Hexagonal MnFeW2P4 from first principles

This crystal was derived from FeWP2 (P63/mmc) by making a 2 + 2 superlattice of Fe and Mn (0001) planes (on the ordered crystal's own axes).

The geometry is from PBEsol (VASP, 500 eV cutoff) under symmetry constraints. Single-point runs followed with r2SCAN (Quantum ESPRESSO). Values from the machine-learned potential PET-OMat-S follow a separate relaxation.

Computing times, on virtual CPUs of a shared Intel Xeon server
Method | k-points | One run
PBEsol (VASP) | 11×11×2 | not given
r2SCAN (Quantum ESPRESSO) | 11×11×2 | 20 min on 16 CPUs
TASK (VASP) | 11×11×2 | not given
PET-OMat-S | n/a | under 1 s on 1 CPU
PBEsol+DMFT (w2dynamics) | 12×12×2 | not given
One run is the wall time to compute the 16-atom cell from scratch, at fixed geometry with those k-points, plus any analysis of its bands, orbitals and charges, which differs between methods. DMFT's k-points and times are for primitive cells, which can have fewer atoms, and one run covers its bands and all the iterations of its loop.

The formation energy's elemental references include antiferromagnetic fcc Mn and orthorhombic P. Bulk MnFeW2P4 (2 + 2 superlattice) was computed with parallel spins. At its relaxed geometry under PBEsol, one antiparallel start ends within 15 meV per magnetic atom, so the true order is left open.

The crystal is hexagonal (P-6m2). Its primitive cell in POSCAR format:
MnFeW2P4
1.0
3.2301 0 0
-1.6151 2.7974 0
0 0 23.0816
P Mn Fe W
8 2 2 4
Direct
0.3333 0.6667 0.056
0.3333 0.6667 0.5557
0.6667 0.3333 0.4493
0.6667 0.3333 0.9391
0.6667 0.3333 0.3109
0.6667 0.3333 0.8007
0.3333 0.6667 0.194
0.3333 0.6667 0.6943
0 0 0.9978
0 0 0.2522
0 0 0.5023
0 0 0.7477
0 0 0.125
0 0 0.625
0 0 0.3799
0 0 0.8701

At 0 K, PET-OMat-S finds it unstable, with imaginary vibration in a supercell of 64 atoms (down to 121i cm⁻¹).

Property | PBEsol | PET-OMat-S | r2SCAN
Formation energy (eV/atom) | −0.573 | −0.472 | n/a
Spin moment per atom (μB) | 0.20 | n/a | 0.50
Volume per atom (Å³) | 13.04 | 13.46 | n/a
Bulk modulus (GPa) | n/a | 178 | n/a

It has no band gap in PBEsol, and the states at the Fermi level are mainly Fe d and Mn d. Dynamical mean-field theory (PBEsol+DMFT in w2dynamics; U = 6.6 eV and J = 0.82 eV on Fe d; U = 6 eV and J = 0.76 eV on Mn d; a static U of 2 eV on P p) describes the paramagnet at 600 K. Such results depend on U and J, and some true Mott insulators stay metals. The paramagnet is a metal whose quasiparticles are damped, so its mass enhancement is rough. It has a mass enhancement of 2.4 and unscreened d moments of up to 1.4 μB.